Relaxed structures: InNbC2

Biaxial strain was applied to InNbC2 in the (11-20) plane. Positive strain is tensile. Indices refer to the conventional cell of the ordered crystal (P63mc). The atoms and the rest of the lattice relaxed, so that the only stress is the imposed one.

InNbC2 (P63mc), -1.2% biaxial strain in the (11-20) plane, relaxed in PBEsol (VASP):
{"group": "Cmc2_1", "cell": {"a": 3.575, "b": 6.046, "c": 11.144}, "sites": [["C", "4a", 0, 0.003, 0.5145], ["C", "4a", 0, 0.3378, 0.7375], ["In", "4a", 0, 0.0004, 0.8083], ["Nb", "4a", 0, 0.3389, 0.5637]]}

InNbC2 (P63mc), +1.2% biaxial strain in the (11-20) plane, relaxed in PBEsol (VASP):
{"group": "Cmc2_1", "cell": {"a": 3.496, "b": 6.193, "c": 11.414}, "sites": [["C", "4a", 0, 0.0021, 0.5142], ["C", "4a", 0, 0.3301, 0.2359], ["In", "4a", 0, 0.0003, 0.3088], ["Nb", "4a", 0, 0.3291, 0.0651]]}

InNbC2 (P63mc), +2.4% biaxial strain in the (11-20) plane, relaxed in PBEsol (VASP):
{"group": "Cmc2_1", "cell": {"a": 3.463, "b": 6.266, "c": 11.55}, "sites": [["C", "4a", 0, 0.0037, 0.5144], ["C", "4a", 0, 0.3277, 0.2351], ["In", "4a", 0, 0.001, 0.3088], ["Nb", "4a", 0, 0.3257, 0.0657]]}

InNbC2 (P63mc), +2.4% biaxial strain in the (11-20) plane, other dimensions held, relaxed in PBEsol (VASP):
{"group": "Cmc2_1", "cell": {"a": 3.533, "b": 6.266, "c": 11.55}, "sites": [["C", "4a", 0, 0.002, 0.5158], ["C", "4a", 0, 0.3303, 0.2352], ["In", "4a", 0, 0.0005, 0.3077], ["Nb", "4a", 0, 0.3293, 0.0653]]}
